Tetragonal Zr2Pt2GaAs from first principles

This crystal was derived from Zr2Pt2GaSb (I-42d) by replacing Sb by As.

We optimised the atoms and lattice with plane-wave r2SCAN, keeping the symmetry. We then ran the hybrid HSE06 on the result. For comparison we relaxed it with PBEsol.

Computing times, on virtual CPUs of a shared AMD EPYC server
Method | k-points | One run
r2SCAN | 6×6×6 | 3.1 min on 1 CPU
PBEsol | 6×6×6 | 76 s on 1 CPU
r2SCAN+rVV10 | 6×6×6 | 1.8 min on 1 CPU
HSE06 | 3×3×3 | 96 s on 2 CPUs
HISS | 3×3×3 | 1.7 min on 2 CPUs
One run is the wall time to compute the 12-atom cell from scratch, at fixed geometry with those k-points, plus any analysis of its bands, orbitals and charges, which differs between methods.

Spin-orbit coupling is left out of the properties listed below, though the crystal holds Pt. For the thermal conductivity, force constants were fitted to randomly displaced supercells, with k-meshes of their own, for the phonons' Boltzmann equation with three-phonon, four-phonon and isotope scattering. The crystal is perfect, ordered and at its 0 K volume, and conduction and scattering by electrons are left out. With r2SCAN or PBEsol, half of about 90 measured crystals came within a fifth and nine in ten within a factor of 2, not counting the softest and most anharmonic, for which no value is given. A learned potential lacks long-range dipole forces, and is typically 10 to 25% from DFT.

The crystal is tetragonal (I-42d). Its primitive cell in POSCAR format:
Zr2Pt2GaAs
1.0
-3.0858 3.0858 6.2078
3.0858 -3.0858 6.2078
3.0858 3.0858 -6.2078
Ga Zr As Pt
2 4 2 4
Direct
0.75 0.25 0.5
0 0 0
0.996 0.496 0.5
0.504 0.004 0.5
0.754 0.754 0
0.246 0.246 0
0.25 0.75 0.5
0.5 0.5 0
0.6256 0.625 0.5006
0.375 0.8756 0.0006
0.1244 0.125 0.4994
0.875 0.3744 0.9994

Property | r2SCAN | HSE06 | PBEsol
Band gap (eV) | 1.22 | 1.45 | 1.10
Formation energy (eV/atom) | −1.141 | n/a | −1.009
Volume per atom (Å³) | 19.70 | n/a | 19.33
Mean lattice thermal conductivity at 300 K (W/(m K)) | 10.21 | n/a | n/a

In r2SCAN the conduction edge is mainly Zr d and Pt d.

At 0 K, r2SCAN finds no imaginary vibration at the zone centre.